Relaxed structures: Fe2CoPt2Ni3

In Fe2CoPt2Ni3, every Ni atom was replaced by Mn, Cu, Ru or Ir. Each began in the structure of Fe2CoPt2Ni3, and the atoms and the lattice relaxed within its symmetry.

Fe2CoPt2Ru3 (Pmm2), held on the lattice of Fe2CoPt2Ni3, spin-polarized, relaxed in PBEsol (Quantum ESPRESSO):
{"group": "Pmm2", "cell": {"a": 3.589, "b": 3.692, "c": 7.195}, "sites": [["Co", "1c", 0.5, 0, 0.2532], ["Fe", "1a", 0, 0, 0.0111], ["Fe", "1a", 0, 0, 0.4902], ["Pt", "1c", 0.5, 0, 0.7464], ["Pt", "1d", 0.5, 0.5, 0.0075], ["Ru", "1b", 0, 0.5, 0.2582], ["Ru", "1b", 0, 0.5, 0.741], ["Ru", "1d", 0.5, 0.5, 0.4923]]}
